Monoclinic W3Pd2Si4 from first principles

W3Pd2Si4 was derived from W3Ge2Si4 (C2/m; itself made from WSi2 by substitution) by replacing Ge by Zr, then replacing Zr by Pd.

How was it computed?
We optimised the atoms and lattice with plane-wave r2SCAN in VASP, keeping the symmetry. For comparison we relaxed it with PBEsol (GPAW) and the machine-learned potential MACE-MPA-0.

Computing times, on virtual CPUs of a shared server
Method | k-points | One run
r2SCAN (VASP) | 7×7×7 | not given
r2SCAN (GPAW) | 7×7×7 | 8 min on 8 CPUs
PBEsol (GPAW) | 7×7×7 | 2 min on 6 CPUs
TPSS (VASP) | 7×7×7 | not given
MACE-MPA-0 | n/a | under 1 s on 1 CPU
One run is the wall time to compute the 9-atom cell from scratch, at fixed geometry with those k-points, plus any analysis of its bands, orbitals and charges, which differs between methods.

The density of states is a broadened average over interpolated bands, and can be 20% or more from the value at the Fermi level itself.

Where are the atoms?
The crystal is monoclinic (C2/m). Its primitive cell in extended XYZ format, in Å:
9
Lattice="6.2294 -2.2746 -0.1862 6.2294 2.2746 -0.1862 -0.9934 0 4.559" pbc="T T T"
Si 6.669 0 1.096
Si 4.797 0 3.091
Si 1.388 0 0.186
Si 10.077 0 4.001
Pd 2.188 0 2.583
Pd 9.277 0 1.604
W 7.312 0 3.625
W 4.153 0 0.562
W -0.497 0 2.28

What is known of its stability?
At 0 K, MACE-MPA-0 finds it unstable, with imaginary vibration in a supercell of 72 atoms (down to 41i cm⁻¹). In r2SCAN it is unstable against its elements.

What does the calculation predict?
Property | r2SCAN | PBEsol | MACE-MPA-0
Formation energy (eV/atom) | 0.047 | −0.086 | −0.129
Volume per atom (Å³) | 14.26 | 14.13 | 14.15
Bulk modulus (GPa) | n/a | n/a | 235
Density of states at E_F (states/eV per atom) | 0.55 | 0.58 | n/a

It has no band gap in r2SCAN, and the states at the Fermi level are mainly W d and Pd d.